Crystal record: ScGaAl6N8 (P1)

This crystal was derived from InAl3N4 (Cm; itself made from AlN by substitution) by replacing In by Ga, then replacing 50% of the Ga by Sc in an ordered pattern.

Method
The geometry is from PBEsol (VASP, 520 eV cutoff). Single-point runs followed with the hybrid r2SCAN0 (VASP).

Computing times, on virtual CPUs of a shared server
Method | k-points | One run
PBEsol (VASP) | 5×5×5 | 3.8 min on 2 CPUs
r2SCAN (VASP) | 5×5×5 | 11 min on 2 CPUs
r2SCAN0 (VASP) | 3×3×3 | 6.4 min on 16 CPUs
One run is the wall time to compute the 16-atom cell from scratch, at fixed geometry with those k-points, plus any analysis of its bands, orbitals and charges, which differs between methods.

Structure
The crystal is triclinic (P1). Its primitive cell in fractional coordinates:
a, b, c = 5.971, 5.972, 6.351 Å; α, β, γ = 105.52°, 74.57°, 64.2°
N 0.7242 0.3905 0.6679
N 0.2299 0.8924 0.1676
N 0.1312 0.498 0.8381
N 0.6554 0.9805 0.3156
N 0.2165 0.8822 0.6645
N 0.7206 0.3916 0.167
N 0.6529 0.9695 0.8433
N 0.144 0.4705 0.3359
Al 0.9157 0.5852 0.6697
Al 0.4209 0.0808 0.1656
Al 0.8327 0.1642 0.8354
Al 0.3299 0.6635 0.3323
Al 0.84 0.1686 0.3298
Al 0.331 0.6713 0.8361
Sc 0.4208 0.0862 0.6646
Ga 0.9143 0.5851 0.1665

Properties
Property | Method and value
Band gap (eV) | PBEsol gives 3.60, r2SCAN0 gives 6.12
Formation energy (eV/atom) | PBEsol gives −1.394
Volume per atom (Å³) | PBEsol gives 11.02

In PBEsol the gap is nearly direct in this ordered cell; the valence edge is mainly N p; the conduction edge is mainly N s. Local-orbital LDA in the program SIESTA disagrees on the formation energy, giving −1.794 eV/atom.

Stability
At 0 K, the machine-learned potential PET-OMAD-S finds no imaginary vibration at the zone centre. Its PBEsol energy of mixing from GaAl3N4 and ScAl3N4 in the Cm structure is +6 meV/atom.